Computed properties of MgIr2ZnGa2 (P-3m1)

The starting structure is a calculated one from the Alexandria database (agm004744868).

The DFT code relaxed the cell in r2SCAN, with the DFT code's soft PAW datasets, plane waves to 500 eV, Gaussian smearing of 0.1 eV. A copy was also relaxed with the hybrid HSE06.

Computing times, on virtual CPUs of a shared AMD EPYC server
Method | k-points | One run
r2SCAN | 10×10×7 | 41 s on 1 CPU
r2SCAN+SOC | 10×10×7 | 77 s on 1 CPU
HSE06 | 8×8×6 | 37 s on 4 CPUs
One run is the wall time to compute the 6-atom cell from scratch, at fixed geometry with those k-points, plus any analysis of its bands, orbitals and charges, which differs between methods.

The plasma energy is the unscreened one, from the bands' slopes on the Fermi surface, which was sampled on a fine grid of its own, and not on the k-mesh. It is not the plasmon's energy, which is shifted by transitions between bands. Among metals that have been measured, Drude fits to optical data mostly come within 10% of such values for simple and noble metals. They are up to about 40% lower for transition metals and their compounds, and lower still for strongly correlated ones. The mean over directions is a root mean square. Spin-orbit coupling can matter with Ir: in tests on metals with 5d elements, it lowered the plasma energy by 5% typically and 17% at most. The resistivity is only the part that phonons cause in a perfect, ordered crystal, by the Boltzmann equation with harmonic phonons and no thermal expansion. In tests, half of 74 compounds measured 1.1 to 2 times r2SCAN's value, or 1.2 to 2.1 times PBEsol's, in part from their defects. A quarter measured more, carbides often several times as much, and a few about a third less than was computed. Spin-orbit coupling is left out, and can matter with Ir: in tests with Ta, W, Re, Ir and Pt, leaving it out put the resistivity 4 to 36% low. The mean over directions is the inverse of the mean conductivity, and is near a polycrystal's value. HSE06 tends to make a metal's bands too wide and its moments too large, so a GGA is often nearer to measurement.

Method | Formation energy (eV/atom) | Volume per atom (Å³) | Resistivity from phonons at 300 K (mean over directions), in μΩ cm | Drude plasma energy (mean over directions), in eV
r2SCAN | −0.379 | 14.45 | 19.5 | 5.87
HSE06 | −0.434 | 14.46 | n/a | n/a

It has no band gap in r2SCAN. It has none in HSE06 either.

At 0 K, r2SCAN finds no imaginary vibration in a supercell of 192 atoms.

{"space_group": "P-3m1 (No. 164)", "abc_angstrom": [4.308, 4.308, 5.394], "angles": [90, 90, 120], "sites": [["Mg", "1a", 0, 0, 0], ["Zn", "1b", 0, 0, 0.5], ["Ga", "2d", 0.6667, 0.3333, 0.1978], ["Ir", "2d", 0.3333, 0.6667, 0.3051]]}